Relaxed structures: Ba2H3NO6

One point defect at a time was put into Ba2H3NO6: H vacancy; O vacancy (3-fold site); Ba vacancy. The perfect cell has 24 atoms. Its lattice was held, and the atoms relaxed.

Ba2H3NO6 (P-62m), relaxed in PBEsol (VASP):
{"group": "P-62m", "cell": {"a": 6.892, "c": 3.758}, "sites": [["Ba", "2c", "1/3", "2/3", 0], ["H", "3g", 0, 0.6931, 0.5], ["N", "1a", 0, 0, 0], ["O", "3f", 0, 0.1833, 0], ["O", "3g", 0, 0.551, 0.5]]}

A neutral H vacancy in Ba2H3NO6 (P-62m), 24-atom cell, spin-polarized, relaxed in PBEsol (VASP):
{"group": "Amm2", "cell": {"a": 7.515, "b": 11.937, "c": 6.892}, "sites": [["Ba", "8f", 0.2492, 0.1676, 0.5033], ["H", "2a", 0, 0, 0.6901], ["H", "4d", 0, 0.1526, 0.1525], ["H", "4e", 0.5, 0.1512, 0.1621], ["N", "4c", 0.2496, 0, 0.9982], ["O", "2a", 0, 0, 0.5478], ["O", "2b", 0.5, 0, 0.5284], ["O", "4c", 0.2665, 0, 0.1808], ["O", "4d", 0, 0.2225, 0.227], ["O", "4e", 0.5, 0.2239, 0.2284], ["O", "8f", 0.2403, 0.0916, 0.9074]]}

A neutral O vacancy (3-fold site) in Ba2H3NO6 (P-62m), 24-atom cell, relaxed in PBEsol (VASP):
23
Lattice="6.8916 0 0 -3.4458 5.9683 0 0 0 7.515" pbc="T T T"
O 5.648 0.015 0.016
Ba 3.484 2.012 0.013
Ba -0.024 4.038 0.013
N 0.021 0.06 0.075
O 3.037 0.026 1.884
H 5.819 1.788 1.862
O -1.522 2.659 1.885
O 1.862 3.254 1.872
H 2.351 4.104 1.867
H -1.388 5.951 1.873
O 4.056 4.868 3.674
O 2.16 5.96 3.692
Ba 3.427 1.997 3.771
Ba -0.009 3.981 3.771
N 3.42 5.954 3.776
O 0.6 1.068 3.961
H 2.083 0.032 5.621
H -1.035 1.834 5.61
O 3.062 0.027 5.658
O -1.532 2.678 5.659
O 1.877 3.28 5.663
H 2.366 4.121 5.794
O 4.054 4.91 7.496

A neutral Ba vacancy in Ba2H3NO6 (P-62m), 24-atom cell, spin-polarized, relaxed in PBEsol (VASP):
{"group": "P-6", "cell": {"a": 6.892, "c": 7.515}, "sites": [["Ba", "1d", "1/3", "2/3", 0.5], ["Ba", "1e", "2/3", "1/3", 0], ["Ba", "1f", "2/3", "1/3", 0.5], ["H", "6l", 0.0515, 0.3546, 0.205], ["N", "1a", 0, 0, 0], ["N", "1b", 0, 0, 0.5], ["O", "3j", 0.0533, 0.8492, 0], ["O", "3k", 0.0017, 0.818, 0.5], ["O", "6l", 0.4521, 0.0146, 0.2612]]}
